Relaxed structures: Nb2AlC

In Nb2AlC, one C atom in 8 was replaced by O, S or Ge. All runs used one cell of 32 atoms, in which the atoms and the lattice relaxed.

O substituting for C in Nb2AlC (P63/mmc), 1 in 8, relaxed in r2SCAN (VASP):
{"group": "P-3m1", "cell": {"a": 6.167, "c": 14.037}, "sites": [["Al", "2d", "1/3", "2/3", 0.7493], ["Al", "6i", 0.1671, 0.3342, 0.2505], ["C", "1b", 0, 0, 0.5], ["C", "3e", 0, 0.5, 0], ["C", "3f", 0, 0.5, 0.5], ["Nb", "2d", "1/3", "2/3", 0.0893], ["Nb", "2d", "1/3", "2/3", 0.4105], ["Nb", "6i", 0.1667, 0.3334, 0.5894], ["Nb", "6i", 0.1697, 0.3393, 0.9073], ["O", "1a", 0, 0, 0]]}

O substituting for C in Nb2AlC (P63/mmc), 1 in 8, relaxed in PBEsol (VASP):
{"group": "P-3m1", "cell": {"a": 6.151, "c": 13.901}, "sites": [["Al", "2d", "1/3", "2/3", 0.75], ["Al", "6i", 0.1669, 0.3338, 0.2503], ["C", "1b", 0, 0, 0.5], ["C", "3e", 0, 0.5, 0], ["C", "3f", 0, 0.5, 0.5], ["Nb", "2d", "1/3", "2/3", 0.0888], ["Nb", "2d", "1/3", "2/3", 0.4109], ["Nb", "6i", 0.1667, 0.3335, 0.5891], ["Nb", "6i", 0.1691, 0.3383, 0.9091], ["O", "1a", 0, 0, 0]]}

S substituting for C in Nb2AlC (P63/mmc), 1 in 8, relaxed in r2SCAN (VASP):
{"group": "P-3m1", "cell": {"a": 6.265, "c": 13.971}, "sites": [["Al", "2d", "1/3", "2/3", 0.7454], ["Al", "6i", 0.1697, 0.3394, 0.2518], ["C", "1b", 0, 0, 0.5], ["C", "3e", 0, 0.5, 0], ["C", "3f", 0, 0.5, 0.5], ["Nb", "2d", "1/3", "2/3", 0.0877], ["Nb", "2d", "1/3", "2/3", 0.4121], ["Nb", "6i", 0.1664, 0.3328, 0.5887], ["Nb", "6i", 0.1752, 0.3505, 0.9044], ["S", "1a", 0, 0, 0]]}

S substituting for C in Nb2AlC (P63/mmc), 1 in 8, relaxed in PBEsol (VASP):
{"group": "P-3m1", "cell": {"a": 6.245, "c": 13.852}, "sites": [["Al", "2d", "1/3", "2/3", 0.7455], ["Al", "6i", 0.1693, 0.3386, 0.2516], ["C", "1b", 0, 0, 0.5], ["C", "3e", 0, 0.5, 0], ["C", "3f", 0, 0.5, 0.5], ["Nb", "2d", "1/3", "2/3", 0.0873], ["Nb", "2d", "1/3", "2/3", 0.4125], ["Nb", "6i", 0.1664, 0.3328, 0.5881], ["Nb", "6i", 0.1753, 0.3506, 0.9057], ["S", "1a", 0, 0, 0]]}

Ge substituting for C in Nb2AlC (P63/mmc), 1 in 8, relaxed in r2SCAN (VASP):
{"group": "P-3m1", "cell": {"a": 6.301, "c": 13.989}, "sites": [["Al", "2d", "1/3", "2/3", 0.7428], ["Al", "6i", 0.1713, 0.3427, 0.2524], ["C", "1b", 0, 0, 0.5], ["C", "3e", 0, 0.5, 0], ["C", "3f", 0, 0.5, 0.5], ["Ge", "1a", 0, 0, 0], ["Nb", "2d", "1/3", "2/3", 0.0869], ["Nb", "2d", "1/3", "2/3", 0.4135], ["Nb", "6i", 0.1662, 0.3323, 0.5881], ["Nb", "6i", 0.1787, 0.3575, 0.9018]]}

Ge substituting for C in Nb2AlC (P63/mmc), 1 in 8, relaxed in PBEsol (VASP):
{"group": "P-3m1", "cell": {"a": 6.273, "c": 13.894}, "sites": [["Al", "2d", "1/3", "2/3", 0.7425], ["Al", "6i", 0.1706, 0.3413, 0.2523], ["C", "1b", 0, 0, 0.5], ["C", "3e", 0, 0.5, 0], ["C", "3f", 0, 0.5, 0.5], ["Ge", "1a", 0, 0, 0], ["Nb", "2d", "1/3", "2/3", 0.0867], ["Nb", "2d", "1/3", "2/3", 0.4139], ["Nb", "6i", 0.1662, 0.3323, 0.5874], ["Nb", "6i", 0.1792, 0.3584, 0.9023]]}
